Computed properties of La2RhAs2 (P63/mmc)

The starting structure is a calculated one, made by putting other elements into a structure from the Materials Project or the Crystallography Open Database and relaxing it with the learned potential PET-OMat.

How was it computed?
Our DFT code relaxed the cell in r2SCAN, with our DFT code's soft PAW datasets, plane waves to 500 eV, Gaussian smearing of 0.1 eV. That geometry also served for the hybrid HSE06 (our DFT code). A copy was also relaxed with PBEsol (our DFT code) and the machine-learned potential PET-MAD-S 1.6.

Computing times, on virtual CPUs of a shared AMD EPYC server
Method | k-points | One run
r2SCAN (our DFT code) | 9×9×2 | 55 s on 1 CPU
r2SCAN (VASP) | 9×9×2 | not given
PBEsol (our DFT code) | 9×9×2 | 37 s on 1 CPU
r2SCAN+rVV10 (our DFT code) | 9×9×2 | 35 s on 1 CPU
HSE06 (our DFT code) | 9×9×2 | 68 s on 8 CPUs
PET-MAD-S 1.6 | n/a | under 1 s on 1 CPU
One run is the wall time to compute the 10-atom cell from scratch, at fixed geometry with those k-points, plus any analysis of its bands, orbitals and charges, which differs between methods.

HSE06 tends to make a metal's bands too wide and its moments too large, so a GGA is often nearer to measurement. The density of states is a broadened average over interpolated bands, and can be 20% or more from the value at the Fermi level itself.

What does the calculation predict?
Formation energy (eV/atom): r2SCAN gives −1.467, PBEsol gives −1.254, PET-MAD-S 1.6 gives −1.444
Volume per atom (Å³): r2SCAN gives 25.07, PBEsol gives 24.20, PET-MAD-S 1.6 gives 24.46
Bulk modulus (GPa): PBEsol gives 95, PET-MAD-S 1.6 gives 78
Density of states at E_F (states/eV per atom): r2SCAN gives 0.65, HSE06 gives 0.45, PBEsol gives 0.69
Highest phonon at Γ (cm⁻¹): PBEsol gives 229, PET-MAD-S 1.6 gives 214

It has no band gap in r2SCAN. It has none in HSE06 either.

What is known of its stability?
At 0 K, PBEsol finds no imaginary vibration at the zone centre.

Where are the atoms?
data_La2RhAs2
_symmetry_space_group_name_H-M 'P63/mmc'
_symmetry_Int_Tables_number 194
_cell_length_a 4.289
_cell_length_b 4.289
_cell_length_c 15.741
_cell_angle_alpha 90
_cell_angle_beta 90
_cell_angle_gamma 120
loop_
_atom_site_label
_atom_site_fract_x
_atom_site_fract_y
_atom_site_fract_z
As1 0 0 0
As2 0.3333 0.6667 0.25
Rh1 0 0 0.25
La1 0.6667 0.3333 0.1167